Relaxed structures: Cu3Ge

A uniaxial stress strained Cu3Ge along [010]. Positive strain is tensile. The atoms and the rest of the lattice relaxed, so that the only stress is the imposed one.

Cu3Ge (Pmmn), relaxed in PBEsol (VASP):
{"group": "Pmmn", "origin": 2, "cell": {"a": 4.167, "b": 5.206, "c": 4.518}, "sites": [["Cu", "2a", 0.25, 0.25, 0.1662], ["Cu", "4e", 0.25, 0.0014, 0.6635], ["Ge", "2b", 0.25, 0.75, 0.1733]]}

Cu3Ge (Pmmn), +0.8% uniaxial strain along [010], relaxed in r2SCAN (VASP):
{"group": "Pmmn", "origin": 2, "cell": {"a": 4.169, "b": 5.28, "c": 4.512}, "sites": [["Cu", "2a", 0.25, 0.25, 0.1646], ["Cu", "4e", 0.25, 0.0014, 0.6644], ["Ge", "2b", 0.25, 0.75, 0.1773]]}

Cu3Ge (Pmmn), +0.8% uniaxial strain along [010], relaxed in PBEsol (VASP):
{"group": "Pmmn", "origin": 2, "cell": {"a": 4.158, "b": 5.247, "c": 4.502}, "sites": [["Cu", "2a", 0.25, 0.25, 0.1666], ["Cu", "4e", 0.25, 0.0015, 0.6643], ["Ge", "2b", 0.25, 0.75, 0.1745]]}

Cu3Ge (Pmmn), +1.6% uniaxial strain along [010], relaxed in r2SCAN (VASP):
{"group": "Pmmn", "origin": 2, "cell": {"a": 4.161, "b": 5.322, "c": 4.497}, "sites": [["Cu", "2a", 0.25, 0.25, 0.165], ["Cu", "4e", 0.25, 0.0016, 0.665], ["Ge", "2b", 0.25, 0.75, 0.1782]]}

Cu3Ge (Pmmn), +1.6% uniaxial strain along [010], relaxed in PBEsol (VASP):
{"group": "Pmmn", "origin": 2, "cell": {"a": 4.148, "b": 5.289, "c": 4.486}, "sites": [["Cu", "2a", 0.25, 0.25, 0.1669], ["Cu", "4e", 0.25, 0.0015, 0.6651], ["Ge", "2b", 0.25, 0.75, 0.1756]]}

Cu3Ge (Pmmn), +2.4% uniaxial strain along [010], relaxed in r2SCAN (VASP):
{"group": "Pmmn", "origin": 2, "cell": {"a": 4.154, "b": 5.364, "c": 4.48}, "sites": [["Cu", "2a", 0.25, 0.25, 0.1655], ["Cu", "4e", 0.25, 0.0017, 0.6658], ["Ge", "2b", 0.25, 0.75, 0.179]]}

Cu3Ge (Pmmn), +2.4% uniaxial strain along [010], relaxed in PBEsol (VASP):
{"group": "Pmmn", "origin": 2, "cell": {"a": 4.139, "b": 5.33, "c": 4.47}, "sites": [["Cu", "2a", 0.25, 0.25, 0.1673], ["Cu", "4e", 0.25, 0.0015, 0.6658], ["Ge", "2b", 0.25, 0.75, 0.1765]]}

Cu3Ge (Pmmn), +2.4% uniaxial strain along [010], other dimensions held, relaxed in r2SCAN (VASP):
{"group": "Pmmn", "origin": 2, "cell": {"a": 4.178, "b": 5.364, "c": 4.528}, "sites": [["Cu", "2a", 0.25, 0.25, 0.1649], ["Cu", "4e", 0.25, 0.0019, 0.6648], ["Ge", "2b", 0.25, 0.75, 0.1787]]}

Cu3Ge (Pmmn), +2.4% uniaxial strain along [010], other dimensions held, relaxed in PBEsol (VASP):
{"group": "Pmmn", "origin": 2, "cell": {"a": 4.167, "b": 5.33, "c": 4.518}, "sites": [["Cu", "2a", 0.25, 0.25, 0.167], ["Cu", "4e", 0.25, 0.0017, 0.6648], ["Ge", "2b", 0.25, 0.75, 0.1757]]}
